Relaxed structures: Li8PtO6

The amount of N in Li8PtO6 was varied, by putting it in place of one O atom in cells of 60 and 15 atoms. In each cell the atoms and the lattice relaxed.

Li8PtO6 (R-3), relaxed in HSE06:
{"group": "R-3", "cell": {"a": 5.378, "c": 14.921}, "sites": [["Li", "6c", 0, 0, 0.3434], ["Li", "18f", 0.018, 0.3146, 0.2159], ["O", "18f", 0.0128, 0.315, 0.0799], ["Pt", "3a", 0, 0, 0]]}

Li8PtO6 (R-3), relaxed in r2SCAN:
{"group": "R-3", "cell": {"a": 5.392, "c": 14.951}, "sites": [["Li", "6c", 0, 0, 0.3424], ["Li", "18f", 0.0172, 0.7014, 0.2158], ["O", "18f", 0.0122, 0.6954, 0.0803], ["Pt", "3a", 0, 0, 0]]}

Li8PtO6 (R-3), relaxed in r2SCAN+rVV10:
{"group": "R-3", "cell": {"a": 5.378, "c": 14.898}, "sites": [["Li", "6c", 0, 0, 0.342], ["Li", "18f", 0.0172, 0.3679, 0.8824], ["O", "18f", 0.0119, 0.3172, 0.0803], ["Pt", "3a", 0, 0, 0]]}

N substituting for O in Li8PtO6 (R-3), 4.17% N, spin-polarized, relaxed in HSE06:
60
Lattice="0.0067 -6.2286 -4.9735 -5.3773 3.1114 -4.9626 5.4033 3.1187 -4.9863" pbc="T T T"
Li 0.92 -1.386 -11.703
Li -1.611 -0.086 -11.697
Li 0.782 1.474 -11.714
O -0.857 -1.701 -11.132
O 1.939 0.086 -11.146
O -1.003 1.612 -11.134
Li 2.692 -1.578 -10.078
Li -2.672 -1.544 -10.093
Li 0.044 3.076 -10.084
Pt 0.023 -3.107 -9.942
Pt 0.026 6.218 -9.947
Li 0.039 0.058 -9.804
O 3.749 -3.179 -8.766
O 0.824 -1.642 -8.761
O 3.594 0.146 -8.754
O -1.637 -3.163 -8.738
O -4.598 -1.649 -8.749
O -1.803 0.148 -8.749
O 1.012 1.512 -8.747
O -1.91 3.027 -8.744
O 0.912 4.82 -8.748
Li -3.43 -3.022 -8.189
Li 1.968 -3.046 -8.199
Li -0.995 -1.451 -8.246
Li 4.356 -1.477 -8.206
Li -3.582 -0.171 -8.2
Li 1.809 -0.14 -8.208
Li -0.746 1.651 -8.186
Li 1.66 3.192 -8.206
Li -0.872 4.493 -8.201
Li 0.8 -1.646 -6.754
Li 1.053 1.49 -6.761
Li 0.903 -4.502 -6.721
Li -1.653 -3.279 -6.721
Li -1.795 0.225 -6.719
Li 3.614 0.169 -6.735
Li -4.336 1.464 -6.712
Li -1.93 3.04 -6.715
Li 3.456 3.014 -6.732
O -0.875 -4.85 -6.168
O 1.947 -3.033 -6.179
O -3.561 -0.148 -6.168
O 1.832 -0.131 -6.171
O 4.63 1.636 -6.174
O -0.769 1.666 -6.154
O -3.715 3.163 -6.154
O 1.672 3.174 -6.165
N -1.046 -1.522 -6.096
Li 0.07 0.119 -5.121
Pt -2.66 -1.559 -4.981
Pt 2.704 -1.554 -4.983
Li -0.019 -3.145 -4.841
Li 2.702 1.537 -4.84
Li -2.696 1.562 -4.809
O 1.033 -1.613 -3.806
O -1.919 -0.084 -3.767
O 0.887 1.692 -3.788
Li -0.743 -1.467 -3.23
Li 1.654 0.077 -3.213
Li -0.889 1.378 -3.219

N substituting for O in Li8PtO6 (R-3), 4.17% N, spin-polarized, relaxed in r2SCAN:
60
Lattice="0.0059 -6.2452 -4.9836 -5.3915 3.1197 -4.9735 5.4156 3.1268 -4.9953" pbc="T T T"
Li 0.92 -1.396 -11.726
Li -1.621 -0.082 -11.723
Li 0.786 1.479 -11.736
O -0.866 -1.696 -11.16
O 1.936 0.077 -11.172
O -0.998 1.616 -11.163
Li 2.7 -1.582 -10.099
Li -2.677 -1.549 -10.112
Li 0.04 3.087 -10.103
Pt 0.021 -3.115 -9.962
Pt 0.024 6.234 -9.968
Li 0.036 0.05 -9.822
O 3.746 -3.187 -8.778
O -4.606 -1.645 -8.761
O 0.829 -1.636 -8.772
O -1.803 0.14 -8.763
O 3.607 0.138 -8.766
O 1.008 1.517 -8.762
O -1.91 3.045 -8.757
O 0.918 4.824 -8.76
O -1.654 -3.172 -8.75
Li -0.997 -1.46 -8.254
Li 1.965 -3.053 -8.214
Li -3.446 -3.033 -8.206
Li 4.371 -1.484 -8.223
Li -3.592 -0.167 -8.218
Li 1.814 -0.134 -8.224
Li -0.752 1.654 -8.203
Li 1.667 3.196 -8.221
Li -0.875 4.511 -8.217
Li 0.805 -1.648 -6.765
Li 1.049 1.496 -6.773
Li 0.904 -4.519 -6.733
Li -1.664 -3.283 -6.737
Li -1.802 0.219 -6.736
Li 3.62 0.164 -6.749
Li -4.351 1.472 -6.728
Li 3.468 3.023 -6.745
Li -1.931 3.05 -6.731
O -0.884 -4.856 -6.187
O 1.945 -3.049 -6.196
O -3.576 -0.14 -6.187
O 1.829 -0.122 -6.19
O 4.635 1.632 -6.192
O -0.778 1.662 -6.171
O -3.714 3.171 -6.173
O 1.685 3.182 -6.183
N -1.04 -1.528 -6.113
Li 0.061 0.108 -5.131
Pt -2.662 -1.563 -4.997
Pt 2.711 -1.557 -4.994
Li -0.021 -3.147 -4.854
Li 2.705 1.544 -4.849
Li -2.702 1.566 -4.822
O 1.025 -1.616 -3.808
O -1.92 -0.077 -3.771
O 0.894 1.69 -3.787
Li -0.751 -1.474 -3.235
Li 1.661 0.075 -3.22
Li -0.89 1.386 -3.224

N substituting for O in Li8PtO6 (R-3), 4.17% N, spin-polarized, relaxed in r2SCAN+rVV10:
60
Lattice="0.0063 -6.2292 -4.9616 -5.3789 3.1134 -4.9532 5.4008 3.1188 -4.9736" pbc="T T T"
Li 0.918 -1.393 -11.677
Li -1.62 -0.081 -11.674
Li 0.783 1.481 -11.69
O -0.865 -1.687 -11.112
O 1.923 0.077 -11.123
O -0.993 1.612 -11.116
Li -2.676 -1.544 -10.058
Li 2.689 -1.578 -10.042
Li 0.04 3.079 -10.05
Pt 0.02 -3.106 -9.918
Pt 0.021 6.22 -9.925
Li 0.036 0.058 -9.795
O -1.654 -3.162 -8.712
O 3.732 -3.178 -8.738
O -4.591 -1.636 -8.724
O 0.832 -1.631 -8.735
O -1.799 0.138 -8.726
O 3.596 0.134 -8.729
O 1.001 1.516 -8.724
O -1.902 3.041 -8.719
O 0.914 4.809 -8.722
Li 1.959 -3.05 -8.176
Li -3.438 -3.025 -8.168
Li -0.992 -1.453 -8.219
Li 4.36 -1.479 -8.185
Li -3.583 -0.162 -8.181
Li 1.805 -0.132 -8.187
Li -0.753 1.648 -8.164
Li 1.662 3.19 -8.184
Li -0.875 4.503 -8.18
Li 0.902 -4.508 -6.707
Li -1.663 -3.272 -6.708
Li 0.801 -1.642 -6.738
Li -1.796 0.214 -6.708
Li 3.612 0.162 -6.723
Li -4.344 1.469 -6.702
Li 1.043 1.491 -6.747
Li -1.926 3.046 -6.704
Li 3.458 3.017 -6.718
O -0.883 -4.839 -6.16
O 1.937 -3.044 -6.169
O -3.568 -0.134 -6.16
O 1.825 -0.117 -6.162
O 4.618 1.625 -6.165
O 1.682 3.172 -6.157
N -1.033 -1.525 -6.088
O -0.781 1.656 -6.145
O -3.703 3.164 -6.148
Li 0.065 0.112 -5.098
Pt -2.656 -1.558 -4.976
Pt 2.704 -1.553 -4.971
Li -0.019 -3.141 -4.844
Li 2.701 1.538 -4.839
Li -2.698 1.563 -4.812
O 1.021 -1.61 -3.789
O -1.914 -0.074 -3.754
O 0.891 1.68 -3.772
Li -0.75 -1.471 -3.222
Li 1.66 0.075 -3.202
Li -0.891 1.385 -3.21

N substituting for O in Li8PtO6 (R-3), 16.7% N, spin-polarized, relaxed in HSE06:
15
Lattice="-5.4376 -0.013 0.0554 2.7076 -4.7022 -0.0253 2.6716 1.5737 4.9484" pbc="T T T"
Li -2.756 -1.586 0.196
O -1.974 -3.23 1.231
O 0.862 -1.436 1.201
O -1.725 -0.06 1.206
Li 1.649 -3.067 1.691
Li -0.933 -1.742 1.737
Li -3.493 0.085 1.778
Li 3.459 -3.228 3.174
Li 0.856 -1.336 3.228
Li -1.708 -0.162 3.205
O -0.921 -1.736 3.789
O 1.927 0.093 3.759
N 1.593 -3.104 3.859
Li 2.729 -1.476 4.806
Pt -2.738 1.556 4.994

N substituting for O in Li8PtO6 (R-3), 16.7% N, spin-polarized, relaxed in PBEsol:
15
Lattice="-5.4475 -0.0101 0.0365 2.715 -4.7114 -0.018 2.6929 1.577 4.9502" pbc="T T T"
Li -2.762 -1.563 0.163
O -1.968 -3.23 1.216
O 0.876 -1.431 1.202
O -1.712 -0.058 1.2
Li 1.657 -3.062 1.711
Li -0.925 -1.746 1.724
Li -3.491 0.091 1.761
Li 3.462 -3.239 3.192
Li 0.868 -1.351 3.223
Li -1.702 -0.148 3.204
O -0.917 -1.736 3.774
O 1.937 0.087 3.769
N 1.624 -3.108 3.853
Li 2.736 -1.517 4.81
Pt 0 -3.145 4.948

N substituting for O in Li8PtO6 (R-3), 16.7% N, spin-polarized, relaxed in r2SCAN:
15
Lattice="-5.4452 -0.0112 0.0472 2.7129 -4.7189 -0.0213 2.6824 1.5781 4.9554" pbc="T T T"
Li -2.754 -1.584 0.172
O -1.96 -3.232 1.229
O 0.871 -1.448 1.206
O -1.731 -0.055 1.211
Li 1.663 -3.076 1.7
Li -0.932 -1.737 1.737
Li -3.502 0.081 1.777
Li 3.473 -3.236 3.182
Li 0.863 -1.354 3.226
Li -1.716 -0.158 3.209
O -0.922 -1.734 3.784
O 1.922 0.084 3.766
N 1.613 -3.119 3.854
Li 2.727 -1.494 4.831
Pt -0.015 -3.156 4.965

N substituting for O in Li8PtO6 (R-3), 16.7% N, spin-polarized, relaxed in r2SCAN+rVV10:
15
Lattice="-5.4296 -0.0105 0.0454 2.7058 -4.7089 -0.0207 2.676 1.5747 4.9369" pbc="T T T"
Li -2.742 -1.582 0.162
O -1.949 -3.222 1.222
O 0.871 -1.447 1.202
O -1.728 -0.052 1.206
Li 1.66 -3.067 1.697
Li -0.929 -1.731 1.733
Li -3.491 0.08 1.771
Li 3.464 -3.227 3.169
Li 0.862 -1.352 3.211
Li -1.712 -0.158 3.197
N 1.614 -3.113 3.835
O -0.919 -1.726 3.769
O 1.913 0.082 3.754
Li 2.718 -1.494 4.82
Pt -0.014 -3.148 4.946
